Relaxed structures: InGaAl2AsSb3

A uniaxial stress strained InGaAl2AsSb3 along [010]. Positive strain is tensile. Indices refer to the conventional cell of the ordered crystal (Pm). The atoms and the rest of the lattice relaxed, so that the only stress is the imposed one.

InGaAl2AsSb3 (Pm), relaxed in r2SCAN (VASP):
{"group": "Pm", "cell": {"a": 7.119, "b": 4.321, "c": 7.514, "beta": 90.01}, "sites": [["Al", "1a", 0.0096, 0, 0.353], ["Al", "1b", 0.0085, 0.5, 0.8145], ["As", "1a", 0.1269, 0, 0.6686], ["Ga", "1a", 0.4791, 0, 0.6676], ["In", "1b", 0.5029, 0.5, 0.1643], ["Sb", "1a", 0.6358, 0, 0.3535], ["Sb", "1b", 0.1095, 0.5, 0.1639], ["Sb", "1b", 0.6281, 0.5, 0.8146]]}

InGaAl2AsSb3 (Pm), -2% uniaxial strain along [010], relaxed in r2SCAN (VASP):
{"group": "Pm", "cell": {"a": 7.137, "b": 4.235, "c": 7.563, "beta": 90.02}, "sites": [["Al", "1a", 0.0088, 0, 0.3527], ["Al", "1b", 0.0083, 0.5, 0.8137], ["As", "1a", 0.1278, 0, 0.6657], ["Ga", "1a", 0.4787, 0, 0.6679], ["In", "1b", 0.5016, 0.5, 0.1642], ["Sb", "1a", 0.6365, 0, 0.3569], ["Sb", "1b", 0.1098, 0.5, 0.1608], ["Sb", "1b", 0.629, 0.5, 0.818]]}

InGaAl2AsSb3 (Pm), -2% uniaxial strain along [010], relaxed in PBEsol (VASP):
{"group": "Pm", "cell": {"a": 7.115, "b": 4.227, "c": 7.548, "beta": 90.01}, "sites": [["Al", "1a", 0.0097, 0, 0.3537], ["Al", "1b", 0.0085, 0.5, 0.814], ["As", "1a", 0.1279, 0, 0.6668], ["Ga", "1a", 0.4779, 0, 0.6676], ["In", "1b", 0.5016, 0.5, 0.163], ["Sb", "1a", 0.6363, 0, 0.3569], ["Sb", "1b", 0.1096, 0.5, 0.1609], ["Sb", "1b", 0.6288, 0.5, 0.8171]]}

InGaAl2AsSb3 (Pm), -1% uniaxial strain along [010], relaxed in r2SCAN (VASP):
{"group": "Pm", "cell": {"a": 7.128, "b": 4.278, "c": 7.539, "beta": 90.02}, "sites": [["Al", "1a", 0.0092, 0, 0.3529], ["Al", "1b", 0.0084, 0.5, 0.8141], ["As", "1a", 0.1273, 0, 0.6672], ["Ga", "1a", 0.4789, 0, 0.6677], ["In", "1b", 0.5022, 0.5, 0.1642], ["Sb", "1a", 0.6362, 0, 0.3552], ["Sb", "1b", 0.1096, 0.5, 0.1624], ["Sb", "1b", 0.6285, 0.5, 0.8163]]}

InGaAl2AsSb3 (Pm), -1% uniaxial strain along [010], relaxed in PBEsol (VASP):
{"group": "Pm", "cell": {"a": 7.1, "b": 4.27, "c": 7.516, "beta": 90.01}, "sites": [["Al", "1a", 0.01, 0, 0.3532], ["Al", "1b", 0.0083, 0.5, 0.8142], ["As", "1a", 0.1273, 0, 0.668], ["Ga", "1a", 0.4783, 0, 0.6678], ["In", "1b", 0.5027, 0.5, 0.1637], ["Sb", "1a", 0.6359, 0, 0.3553], ["Sb", "1b", 0.1096, 0.5, 0.1621], ["Sb", "1b", 0.6282, 0.5, 0.8156]]}

InGaAl2AsSb3 (Pm), +1% uniaxial strain along [010], relaxed in r2SCAN (VASP):
{"group": "Pm", "cell": {"a": 7.11, "b": 4.365, "c": 7.489, "beta": 90.01}, "sites": [["Al", "1a", 0.01, 0, 0.6467], ["Al", "1b", 0.0086, 0.5, 0.185], ["As", "1a", 0.1265, 0, 0.3299], ["Ga", "1a", 0.4792, 0, 0.3326], ["In", "1b", 0.5036, 0.5, 0.8357], ["Sb", "1a", 0.6355, 0, 0.6483], ["Sb", "1b", 0.1094, 0.5, 0.8345], ["Sb", "1b", 0.6276, 0.5, 0.1872]]}

InGaAl2AsSb3 (Pm), +1% uniaxial strain along [010], relaxed in PBEsol (VASP):
{"group": "Pm", "cell": {"a": 7.076, "b": 4.356, "c": 7.46, "beta": 90.03}, "sites": [["Al", "1a", 0.0109, 0, 0.6469], ["Al", "1b", 0.0085, 0.5, 0.1854], ["As", "1a", 0.1262, 0, 0.329], ["Ga", "1a", 0.4786, 0, 0.3321], ["In", "1b", 0.5044, 0.5, 0.8357], ["Sb", "1a", 0.6353, 0, 0.648], ["Sb", "1b", 0.1095, 0.5, 0.8349], ["Sb", "1b", 0.6271, 0.5, 0.188]]}

InGaAl2AsSb3 (Pm), +2% uniaxial strain along [010], relaxed in r2SCAN (VASP):
{"group": "Pm", "cell": {"a": 7.1, "b": 4.408, "c": 7.463, "beta": 90.02}, "sites": [["Al", "1a", 0.0104, 0, 0.6464], ["Al", "1b", 0.0086, 0.5, 0.1845], ["As", "1a", 0.126, 0, 0.3283], ["Ga", "1a", 0.4793, 0, 0.3329], ["In", "1b", 0.5044, 0.5, 0.8357], ["Sb", "1a", 0.6352, 0, 0.6502], ["Sb", "1b", 0.1094, 0.5, 0.8328], ["Sb", "1b", 0.6271, 0.5, 0.1892]]}

InGaAl2AsSb3 (Pm), +2% uniaxial strain along [010], relaxed in PBEsol (VASP):
{"group": "Pm", "cell": {"a": 7.065, "b": 4.399, "c": 7.431, "beta": 90.06}, "sites": [["Al", "1a", 0.0115, 0, 0.6465], ["Al", "1b", 0.0086, 0.5, 0.185], ["As", "1a", 0.1256, 0, 0.3273], ["Ga", "1a", 0.4786, 0, 0.3323], ["In", "1b", 0.5051, 0.5, 0.8357], ["Sb", "1a", 0.635, 0, 0.6499], ["Sb", "1b", 0.1094, 0.5, 0.8332], ["Sb", "1b", 0.6265, 0.5, 0.1901]]}

InGaAl2AsSb3 (Pm), +2% uniaxial strain along [010], other dimensions held, relaxed in r2SCAN (VASP):
{"group": "Pm", "cell": {"a": 7.119, "b": 4.408, "c": 7.515, "beta": 90.01}, "sites": [["Al", "1a", 0.0102, 0, 0.3531], ["Al", "1b", 0.0086, 0.5, 0.8153], ["As", "1a", 0.1261, 0, 0.6704], ["Ga", "1a", 0.4796, 0, 0.6672], ["In", "1b", 0.5045, 0.5, 0.1646], ["Sb", "1a", 0.635, 0, 0.3509], ["Sb", "1b", 0.1095, 0.5, 0.1664], ["Sb", "1b", 0.627, 0.5, 0.8122]]}

InGaAl2AsSb3 (Pm), +2% uniaxial strain along [010], other dimensions held, relaxed in PBEsol (VASP):
{"group": "Pm", "cell": {"a": 7.088, "b": 4.399, "c": 7.488, "beta": 90.01}, "sites": [["Al", "1a", 0.0112, 0, 0.6469], ["Al", "1b", 0.0087, 0.5, 0.1851], ["As", "1a", 0.1258, 0, 0.3287], ["Ga", "1a", 0.479, 0, 0.3323], ["In", "1b", 0.5051, 0.5, 0.8355], ["Sb", "1a", 0.6348, 0, 0.6489], ["Sb", "1b", 0.1094, 0.5, 0.834], ["Sb", "1b", 0.6264, 0.5, 0.1885]]}
